Relaxed structures: Ti3S5Se

One point defect at a time was put into a sheet of Ti3S5Se: S vacancy (site 2 of 5); Ti vacancy (next to 6 S); Ti vacancy (next to 5 S and 1 Se). The perfect cell has 27 atoms. Its lattice was held, and the atoms relaxed.

A neutral S vacancy (site 2 of 5) in a sheet of Ti3S5Se, 27-atom cell, relaxed in PBEsol:
26
Lattice="1.9105 -9.9163 0 7.6539 6.6168 0 0 0 15.9814" pbc="T T F"
Se 2.638 -8.175 6.426
Se 1.322 -1.346 6.426
Se 1.901 -4.776 6.486
S 3.719 0.717 6.626
S 5.123 -5.883 6.685
S 7.639 -3.671 6.694
S 4.481 -2.551 6.685
S 7.01 -0.312 6.729
S 6.393 2.894 6.729
Ti 1.412 -6.793 7.884
Ti 0.697 -3.085 7.884
Ti 5.49 1.058 7.931
Ti 7.007 -5.497 8.1
Ti 3.868 -4.397 8.079
Ti 6.374 -2.21 8.1
Ti 4.484 -7.681 8.2
Ti 9.515 -3.309 8.209
Ti 3.22 -1.119 8.2
S 3.089 -6.236 9.462
S 5.737 -4.037 9.529
S 2.462 -2.979 9.462
S 8.311 -1.748 9.495
S 5.131 -0.666 9.523
S 1.904 0.367 9.548
S 4.516 2.525 9.523
S 7.067 4.711 9.495

A neutral Ti vacancy (next to 6 S) in a sheet of Ti3S5Se, 27-atom cell, relaxed in PBEsol:
26
Lattice="1.9105 -9.9163 0 7.6539 6.6168 0 0 0 15.9814" pbc="T T F"
Se 1.948 -7.953 6.23
Se 0.764 -1.809 6.23
S 7.492 -0.563 6.518
S 6.747 3.307 6.518
Se 1.99 -4.759 6.623
S 7.542 -3.689 6.636
S 2.47 0.476 6.576
S 5.126 -5.961 6.702
S 4.455 -2.477 6.702
Ti 0.24 0.046 7.893
Ti 7.073 -5.448 8.114
Ti 3.886 -4.393 8.098
Ti 6.453 -2.23 8.114
Ti 3.392 -1.062 8.261
Ti 2.754 2.246 8.261
Ti 8.893 0.091 8.36
Ti 8.29 3.219 8.36
S 5.248 -0.588 9.327
S 4.654 2.495 9.327
S 3.299 -6.251 9.525
S 5.84 -4.017 9.519
S 2.651 -2.887 9.525
S 8.415 -1.9 9.454
S 7.107 4.89 9.454
S 1.889 0.364 9.588
S 7.64 1.472 9.61

A neutral Ti vacancy (next to 5 S and 1 Se) in a sheet of Ti3S5Se, 27-atom cell, relaxed in PBEsol:
26
Lattice="1.9105 -9.9163 0 7.6539 6.6168 0 0 0 15.9814" pbc="T T F"
S 7.078 -4.069 6.357
Se 8.841 -1.725 6.404
S 6.333 -0.203 6.357
S 5.507 -5.461 6.53
Se 1.94 -4.873 6.526
Se 1.264 -1.366 6.526
S 4.358 0.505 6.53
S 4.362 -2.588 6.65
S 6.413 2.95 6.821
Ti 6.576 -2.161 7.791
Ti 0.656 -3.302 8.092
Ti 3.922 -4.342 8.159
Ti 3.302 -1.123 8.159
Ti 1.47 -6.574 8.275
Ti 0.196 0.039 8.275
Ti 5.728 1.21 8.367
Ti 5.131 4.31 8.367
S 3.38 -6.312 9.325
S 2.066 0.505 9.325
S 5.844 -3.913 9.463
S 2.616 -2.924 9.511
S 8.251 -1.839 9.51
S 5.246 -0.806 9.463
S 7.783 1.461 9.538
S 7.132 4.841 9.538
S 4.444 2.57 9.618
